Relaxed structures: TaPd9Sb2

The amount of Zn in TaPd9Sb2 was varied, by putting it in place of one Pd atom (site 1 of 4) in cells of 24 and 12 atoms. In each cell the atoms and the lattice relaxed.

TaPd9Sb2 (P4/mmm), relaxed in PBEsol (VASP):
{"group": "P4/mmm", "cell": {"a": 3.948, "c": 12.032}, "sites": [["Pd", "1c", 0.5, 0.5, 0], ["Pd", "2e", 0, 0.5, 0.5], ["Pd", "2h", 0.5, 0.5, 0.3255], ["Pd", "4i", 0, 0.5, 0.1559], ["Sb", "2g", 0, 0, 0.3366], ["Ta", "1a", 0, 0, 0]]}

TaPd9Sb2 (P4/mmm), relaxed in PBEsol+SOC (our DFT code):
{"group": "P4/mmm", "cell": {"a": 3.948, "c": 12.031}, "sites": [["Pd", "1c", 0.5, 0.5, 0], ["Pd", "2e", 0, 0.5, 0.5], ["Pd", "2h", 0.5, 0.5, 0.3256], ["Pd", "4i", 0, 0.5, 0.156], ["Sb", "2g", 0, 0, 0.3365], ["Ta", "1a", 0, 0, 0]]}

TaPd9Sb2 (P4/mmm), relaxed in r2SCAN+SOC (our DFT code):
{"group": "P4/mmm", "cell": {"a": 3.972, "c": 12.167}, "sites": [["Pd", "1c", 0.5, 0.5, 0], ["Pd", "2e", 0, 0.5, 0.5], ["Pd", "2h", 0.5, 0.5, 0.3241], ["Pd", "4i", 0, 0.5, 0.1548], ["Sb", "2g", 0, 0, 0.3375], ["Ta", "1a", 0, 0, 0]]}

TaPd9Sb2 (P4/mmm), relaxed in HSE06 (our DFT code):
{"group": "P4/mmm", "cell": {"a": 3.958, "c": 12.159}, "sites": [["Pd", "1c", 0.5, 0.5, 0], ["Pd", "2e", 0, 0.5, 0.5], ["Pd", "2h", 0.5, 0.5, 0.323], ["Pd", "4i", 0, 0.5, 0.1548], ["Sb", "2g", 0, 0, 0.3389], ["Ta", "1a", 0, 0, 0]]}

Zn substituting for Pd (site 1 of 4) in TaPd9Sb2 (P4/mmm), 5.56% Zn, relaxed in r2SCAN (our DFT code):
{"group": "I4/mmm", "cell": {"a": 5.631, "c": 24.426}, "sites": [["Pd", "2b", 0, 0, 0.5], ["Pd", "4e", 0, 0, 0.1585], ["Pd", "4e", 0, 0, 0.3434], ["Pd", "8f", 0.25, 0.25, 0.25], ["Pd", "16m", 0.247, 0.247, 0.0743], ["Sb", "8g", 0, 0.5, 0.1707], ["Ta", "4c", 0, 0.5, 0], ["Zn", "2a", 0, 0, 0]]}

Zn substituting for Pd (site 1 of 4) in TaPd9Sb2 (P4/mmm), 5.56% Zn, relaxed in PBEsol (VASP):
{"group": "I4/mmm", "cell": {"a": 5.609, "c": 23.983}, "sites": [["Pd", "2b", 0, 0, 0.5], ["Pd", "4e", 0, 0, 0.1605], ["Pd", "4e", 0, 0, 0.3414], ["Pd", "8f", 0.25, 0.25, 0.25], ["Pd", "16m", 0.2473, 0.2473, 0.0755], ["Sb", "8g", 0, 0.5, 0.1696], ["Ta", "4c", 0, 0.5, 0], ["Zn", "2a", 0, 0, 0]]}

Zn substituting for Pd (site 1 of 4) in TaPd9Sb2 (P4/mmm), 5.56% Zn, relaxed in PBEsol+SOC (our DFT code):
{"group": "I4/mmm", "cell": {"a": 5.606, "c": 23.998}, "sites": [["Pd", "2b", 0, 0, 0.5], ["Pd", "4e", 0, 0, 0.1604], ["Pd", "4e", 0, 0, 0.3414], ["Pd", "8f", 0.25, 0.25, 0.25], ["Pd", "16m", 0.2473, 0.2473, 0.0755], ["Sb", "8g", 0, 0.5, 0.1695], ["Ta", "4c", 0, 0.5, 0], ["Zn", "2a", 0, 0, 0]]}

Zn substituting for Pd (site 1 of 4) in TaPd9Sb2 (P4/mmm), 5.56% Zn, relaxed in r2SCAN+SOC (our DFT code):
{"group": "I4/mmm", "cell": {"a": 5.635, "c": 24.375}, "sites": [["Pd", "2b", 0, 0, 0.5], ["Pd", "4e", 0, 0, 0.1589], ["Pd", "4e", 0, 0, 0.3429], ["Pd", "8f", 0.25, 0.25, 0.25], ["Pd", "16m", 0.247, 0.247, 0.0745], ["Sb", "8g", 0, 0.5, 0.1705], ["Ta", "4c", 0, 0.5, 0], ["Zn", "2a", 0, 0, 0]]}

Zn substituting for Pd (site 1 of 4) in TaPd9Sb2 (P4/mmm), 5.56% Zn, relaxed in HSE06 (our DFT code):
{"group": "I4/mmm", "cell": {"a": 5.614, "c": 24.428}, "sites": [["Pd", "2b", 0, 0, 0.5], ["Pd", "4e", 0, 0, 0.1581], ["Pd", "4e", 0, 0, 0.3435], ["Pd", "8f", 0.25, 0.25, 0.25], ["Pd", "16m", 0.2472, 0.2472, 0.0742], ["Sb", "8g", 0, 0.5, 0.1714], ["Ta", "4c", 0, 0.5, 0], ["Zn", "2a", 0, 0, 0]]}

Zn substituting for Pd (site 1 of 4) in TaPd9Sb2 (P4/mmm), 11.1% Zn, relaxed in r2SCAN (our DFT code):
{"group": "P4/mmm", "cell": {"a": 4.048, "c": 11.817}, "sites": [["Pd", "2e", 0, 0.5, 0.5], ["Pd", "2h", 0.5, 0.5, 0.3181], ["Pd", "4i", 0, 0.5, 0.1465], ["Sb", "2g", 0, 0, 0.3382], ["Ta", "1a", 0, 0, 0], ["Zn", "1c", 0.5, 0.5, 0]]}

Zn substituting for Pd (site 1 of 4) in TaPd9Sb2 (P4/mmm), 11.1% Zn, relaxed in PBEsol (VASP):
{"group": "P4/mmm", "cell": {"a": 4.017, "c": 11.707}, "sites": [["Pd", "2e", 0, 0.5, 0.5], ["Pd", "2h", 0.5, 0.5, 0.3214], ["Pd", "4i", 0, 0.5, 0.1489], ["Sb", "2g", 0, 0, 0.3368], ["Ta", "1a", 0, 0, 0], ["Zn", "1c", 0.5, 0.5, 0]]}

Zn substituting for Pd (site 1 of 4) in TaPd9Sb2 (P4/mmm), 11.1% Zn, relaxed in PBEsol+SOC (our DFT code):
{"group": "P4/mmm", "cell": {"a": 4.014, "c": 11.72}, "sites": [["Pd", "2e", 0, 0.5, 0.5], ["Pd", "2h", 0.5, 0.5, 0.3212], ["Pd", "4i", 0, 0.5, 0.1487], ["Sb", "2g", 0, 0, 0.3368], ["Ta", "1a", 0, 0, 0], ["Zn", "1c", 0.5, 0.5, 0]]}

Zn substituting for Pd (site 1 of 4) in TaPd9Sb2 (P4/mmm), 11.1% Zn, relaxed in r2SCAN+SOC (our DFT code):
{"group": "P4/mmm", "cell": {"a": 4.049, "c": 11.807}, "sites": [["Pd", "2e", 0, 0.5, 0.5], ["Pd", "2h", 0.5, 0.5, 0.3184], ["Pd", "4i", 0, 0.5, 0.1467], ["Sb", "2g", 0, 0, 0.3379], ["Ta", "1a", 0, 0, 0], ["Zn", "1c", 0.5, 0.5, 0]]}

Zn substituting for Pd (site 1 of 4) in TaPd9Sb2 (P4/mmm), 11.1% Zn, relaxed in HSE06 (our DFT code):
{"group": "P4/mmm", "cell": {"a": 4.047, "c": 11.773}, "sites": [["Pd", "2e", 0, 0.5, 0.5], ["Pd", "2h", 0.5, 0.5, 0.3173], ["Pd", "4i", 0, 0.5, 0.1467], ["Sb", "2g", 0, 0, 0.3395], ["Ta", "1a", 0, 0, 0], ["Zn", "1c", 0.5, 0.5, 0]]}
